Relaxed structures: ZrTi3O8

In ZrTi3O8, every Ti atom was replaced by Si, Ge, Nb or Hf. Each began in the structure of ZrTi3O8, and the atoms and the lattice relaxed within its symmetry.

ZrGe3O8 (C222), relaxed in PBEsol (GPAW):
{"group": "C222", "cell": {"a": 5.355, "b": 9.565, "c": 5.372}, "sites": [["Ge", "2a", 0, 0, 0], ["Ge", "4k", 0.25, 0.25, 0.7572], ["O", "4g", 0, 0.2066, 0], ["O", "4h", 0, 0.2828, 0.5], ["O", "8l", 0.2423, 0.0513, 0.7627], ["Zr", "2c", 0, 0.5, 0.5]]}

ZrHf3O8 (C222), relaxed in PBEsol (GPAW):
{"group": "C222", "cell": {"a": 5.652, "b": 10.537, "c": 5.652}, "sites": [["Hf", "2a", 0, 0, 0], ["Hf", "4k", 0.25, 0.25, 0.75], ["O", "4g", 0, 0.2022, 0], ["O", "4h", 0, 0.2972, 0.5], ["O", "8l", 0.2499, 0.4519, 0.7501], ["Zr", "2c", 0, 0.5, 0.5]]}

ZrNb3O8 (C222), held on the lattice of ZrTi3O8, relaxed in PBEsol (GPAW):
{"group": "C222", "cell": {"a": 5.408, "b": 9.877, "c": 5.416}, "sites": [["Nb", "2a", 0, 0, 0], ["Nb", "4k", 0.25, 0.25, 0.7466], ["O", "4g", 0, 0.2054, 0], ["O", "4h", 0, 0.2812, 0.5], ["O", "8l", 0.2482, 0.4553, 0.7606], ["Zr", "2c", 0, 0.5, 0.5]]}
